Relaxed structures: Al5N4P

One point defect at a time was put into Al5N4P: N vacancy (site 1 of 2); P-on-N antisite (site 1 of 2); Al vacancy (site 3 of 3). The perfect cell has 50 atoms. Its lattice was held, and the atoms relaxed.

A neutral N vacancy (site 1 of 2) in Al5N4P (I-4m2), 50-atom cell, relaxed in r2SCAN:
49
Lattice="3.2544 6.5089 0 6.5089 -3.2544 0 -4.8817 -1.6272 -11.3439" pbc="T T T"
Al -3.254 0 -11.301
N 1.617 -3.255 -10.317
N -1.617 0 -10.317
N 1.629 0.022 -10.335
N 1.625 3.232 -10.335
N -1.627 3.254 -10.304
Al -1.625 -1.632 -9.322
Al 1.625 -1.622 -9.322
Al -1.639 1.616 -9.317
Al 1.627 1.627 -9.302
Al 4.893 1.639 -9.317
N 3.256 -1.65 -8.272
N 0 -1.627 -8.298
N -0.026 1.611 -8.301
N 3.281 1.644 -8.301
N -0.002 4.905 -8.272
Al -0.026 -0.009 -7.253
Al 3.273 0.009 -7.297
Al -0.018 3.245 -7.297
Al 3.28 3.263 -7.253
Al 3.254 -3.254 -7.161
P 1.65 0.065 -5.758
P 1.605 3.19 -5.758
P 4.882 0 -5.702
P -1.584 -0.151 -5.563
P 4.838 3.405 -5.563
Al 4.908 -1.64 -4.112
Al 1.627 1.627 -4.075
Al 4.855 1.64 -4.112
Al 1.65 -1.39 -3.967
Al 1.604 4.644 -3.967
N 3.328 -1.624 -3.051
N 3.254 1.539 -3.076
N 6.436 1.624 -3.051
N 0 1.715 -3.076
Al 0.139 0.054 -2.134
Al 3.115 3.201 -2.134
Al 6.509 3.254 -2.075
Al 3.262 -0.025 -2.01
Al 6.502 0.025 -2.01
N 8.193 3.226 -1.091
N 4.824 3.283 -1.091
N 4.882 0 -0.989
N 1.653 0.014 -0.948
N 1.602 3.241 -0.948
Al 4.896 -1.649 -0.022
Al 4.867 1.649 -0.022
Al 8.154 1.636 -0.008
Al 4.864 4.873 -0.008

A neutral N vacancy (site 1 of 2) in Al5N4P (I-4m2), 50-atom cell, relaxed in PBEsol:
49
Lattice="3.231 6.462 0 6.462 -3.231 0 -4.8465 -1.6155 -11.5139" pbc="T T T"
Al -3.231 0 -11.48
N 1.608 -3.231 -10.473
N -1.608 0 -10.473
N 1.618 0.02 -10.489
N -1.615 3.231 -10.463
N 1.613 3.211 -10.489
Al -1.615 -1.62 -9.458
Al 1.615 -1.611 -9.458
Al -1.63 1.605 -9.455
Al 4.861 1.626 -9.455
Al 1.615 1.615 -9.438
N 0 -1.615 -8.419
N 3.231 -1.638 -8.388
N -0.029 1.597 -8.424
N 3.26 1.634 -8.424
N -0.001 4.869 -8.388
Al -0.035 -0.009 -7.368
Al 3.25 0.014 -7.409
Al -0.019 3.217 -7.409
Al 3.266 3.239 -7.368
Al 3.231 -3.231 -7.271
P 4.846 0 -5.787
P 1.632 0.109 -5.844
P 1.599 3.122 -5.844
P -1.573 -0.21 -5.65
P 4.804 3.441 -5.65
Al 4.861 -1.651 -4.19
Al 4.832 1.651 -4.19
Al 1.615 1.615 -4.084
Al 1.607 -1.348 -4.002
Al 1.623 4.579 -4.002
N 3.294 -1.616 -3.111
N 3.253 1.528 -3.124
N 6.398 1.616 -3.111
N -0.022 1.703 -3.124
Al 0.117 0.051 -2.161
Al 3.114 3.18 -2.161
Al 6.462 3.231 -2.112
Al 3.245 -0.029 -2.047
Al 6.448 0.029 -2.047
N 8.128 3.204 -1.103
N 4.795 3.258 -1.103
N 1.638 0.012 -0.977
N 4.846 0 -1.003
N 1.593 3.219 -0.977
Al 4.859 -1.637 -0.019
Al 4.834 1.637 -0.019
Al 8.093 1.623 -0.009
Al 4.83 4.838 -0.009

A neutral P-on-N antisite (site 1 of 2) in Al5N4P (I-4m2), 50-atom cell, relaxed in r2SCAN:
50
Lattice="3.2544 6.5089 0 6.5089 -3.2544 0 -4.8817 -1.6272 -11.3439" pbc="T T T"
Al -0.018 -3.24 -11.285
Al -3.254 0 -11.267
Al 0.018 -0.014 -11.285
Al 3.264 0.009 -11.319
Al -0.01 3.246 -11.319
N 1.621 -3.256 -10.29
N -1.621 0.001 -10.29
N 1.639 0 -10.296
N -1.627 3.254 -10.309
N 1.615 3.255 -10.296
Al -1.632 -1.635 -9.298
Al 1.632 -1.619 -9.298
Al -1.627 1.63 -9.301
Al 1.627 1.627 -9.294
Al 4.882 1.624 -9.301
N 0 -1.627 -8.298
N 3.251 -1.612 -8.302
N -0.011 1.616 -8.299
N 3.266 1.639 -8.299
N 0.003 4.866 -8.302
Al 3.254 -3.254 -7.299
Al 0.001 -0.013 -7.262
Al 3.276 0.02 -7.261
Al -0.022 3.235 -7.261
Al 3.253 3.268 -7.262
P 4.882 0 -5.656
P -1.646 0.081 -5.747
P 1.649 0.062 -5.739
P 1.606 3.192 -5.739
P 4.901 3.173 -5.747
Al 2.009 -1.639 -4.359
Al 1.245 4.893 -4.359
Al 4.996 -1.631 -4.101
Al 1.627 1.627 -4.094
Al 4.767 1.631 -4.101
P 3.254 4.882 -3.256
N 3.385 -1.65 -3.062
N 6.379 1.65 -3.062
N 3.21 1.543 -3.025
N 0.045 1.712 -3.025
Al 3.26 -0.047 -2
Al 6.504 0.047 -2
Al 6.509 3.254 -2.016
Al 0.011 0.165 -1.905
Al 3.243 3.09 -1.905
N 4.882 0 -0.972
N 4.902 3.221 -0.954
N 8.115 3.288 -0.954
N 1.656 0.018 -0.942
N 1.599 3.236 -0.942

A neutral P-on-N antisite (site 1 of 2) in Al5N4P (I-4m2), 50-atom cell, relaxed in PBEsol:
50
Lattice="3.231 6.462 0 6.462 -3.231 0 -4.8465 -1.6155 -11.5139" pbc="T T T"
Al -0.014 -3.218 -11.46
Al 0.014 -0.013 -11.46
Al 3.239 0.01 -11.488
Al -0.008 3.221 -11.488
Al -3.231 0 -11.443
N 1.625 0.001 -10.451
N -1.615 3.231 -10.463
N 1.606 3.23 -10.451
N 1.61 -3.232 -10.447
N -1.61 0.001 -10.447
Al -1.618 -1.624 -9.436
Al 1.618 -1.607 -9.436
Al -1.617 1.619 -9.439
Al 1.615 1.615 -9.43
Al 4.848 1.612 -9.439
N 0 -1.615 -8.413
N 3.226 -1.598 -8.42
N -0.013 1.604 -8.418
N 3.244 1.627 -8.418
N 0.005 4.829 -8.42
Al 3.231 -3.231 -7.426
Al 0 -0.011 -7.384
Al 3.26 0.019 -7.382
Al -0.029 3.212 -7.382
Al 3.231 3.242 -7.384
P -1.639 0.108 -5.832
P 1.639 0.073 -5.824
P 4.87 3.123 -5.832
P 1.592 3.158 -5.824
P 4.846 0 -5.723
Al 2.024 -1.633 -4.431
Al 1.207 4.864 -4.431
Al 4.973 -1.623 -4.131
Al 1.615 1.615 -4.131
Al 4.72 1.623 -4.131
P 3.231 4.846 -3.348
N 3.367 -1.64 -3.106
N 3.178 1.529 -3.061
N 6.326 1.64 -3.106
N 0.053 1.702 -3.061
Al 3.233 -0.053 -2.027
Al 6.46 0.053 -2.027
Al 6.462 3.231 -2.047
Al 0.013 0.15 -1.94
Al 3.218 3.081 -1.94
N 1.642 0.012 -0.958
N 4.846 0 -0.989
N 1.589 3.219 -0.958
N 4.866 3.203 -0.974
N 8.058 3.259 -0.974

A neutral Al vacancy (site 3 of 3) in Al5N4P (I-4m2), 50-atom cell, relaxed in r2SCAN:
{"group": "I-4", "cell": {"a": 7.277, "c": 22.688}, "sites": [["Al", "4f", 0, 0.5, 0.1617], ["Al", "4f", 0, 0.5, 0.5761], ["Al", "8g", 0.0977, 0.2029, 0.8361], ["Al", "8g", 0.0978, 0.1997, 0.2482], ["Al", "8g", 0.0997, 0.2018, 0.6642], ["Al", "8g", 0.1043, 0.2012, 0.4279], ["Al", "8g", 0.1091, 0.198, 0.0764], ["N", "4e", 0, 0, 0.1139], ["N", "4e", 0, 0, 0.2943], ["N", "8g", 0.0925, 0.7012, 0.3859], ["N", "8g", 0.0999, 0.7014, 0.6156], ["N", "8g", 0.1049, 0.6961, 0.2047], ["N", "8g", 0.1144, 0.7267, 0.8022], ["P", "2b", 0, 0, 0.5], ["P", "8g", 0.0879, 0.7007, 0.0001]]}

A neutral Al vacancy (site 3 of 3) in Al5N4P (I-4m2), 50-atom cell, relaxed in PBEsol:
{"group": "I-4", "cell": {"a": 7.225, "c": 23.028}, "sites": [["Al", "4f", 0, 0.5, 0.1616], ["Al", "4f", 0, 0.5, 0.576], ["Al", "8g", 0.0982, 0.1994, 0.2481], ["Al", "8g", 0.0983, 0.2024, 0.8364], ["Al", "8g", 0.0995, 0.201, 0.6638], ["Al", "8g", 0.1048, 0.202, 0.4286], ["Al", "8g", 0.1109, 0.1975, 0.0761], ["N", "4e", 0, 0, 0.1137], ["N", "4e", 0, 0, 0.2942], ["N", "8g", 0.0922, 0.7017, 0.3861], ["N", "8g", 0.1002, 0.702, 0.6153], ["N", "8g", 0.1052, 0.6957, 0.2047], ["N", "8g", 0.1138, 0.7256, 0.8021], ["P", "2b", 0, 0, 0.5], ["P", "8g", 0.0848, 0.7006, 0.0001]]}
